Relaxed structures: Au3InSbBi

In Au3InSbBi, every In atom was replaced by Al or Ga. Each began in the structure of Au3InSbBi, and the atoms and the lattice relaxed within its symmetry.

Au3InSbBi (P21/m), relaxed in PBEsol (VASP):
{"group": "P2_1/m", "cell": {"a": 7.104, "b": 4.325, "c": 8.894, "beta": 98.69}, "sites": [["Au", "2e", 0.0242, 0.25, 0.7303], ["Au", "2e", 0.0964, 0.25, 0.0791], ["Au", "2e", 0.3958, 0.75, 0.4413], ["Bi", "2e", 0.3064, 0.75, 0.7645], ["In", "2e", 0.1611, 0.25, 0.4453], ["Sb", "2e", 0.337, 0.75, 0.1222]]}

Au3GaSbBi (P21/m), held on the lattice of Au3InSbBi, relaxed in PBEsol (VASP):
{"group": "P2_1/m", "cell": {"a": 7.102, "b": 4.325, "c": 8.898, "beta": 98.65}, "sites": [["Au", "2e", 0.0069, 0.25, 0.6968], ["Au", "2e", 0.091, 0.25, 0.0882], ["Au", "2e", 0.3846, 0.75, 0.4534], ["Bi", "2e", 0.2847, 0.75, 0.7677], ["Ga", "2e", 0.1791, 0.25, 0.4525], ["Sb", "2e", 0.3332, 0.75, 0.1257]]}
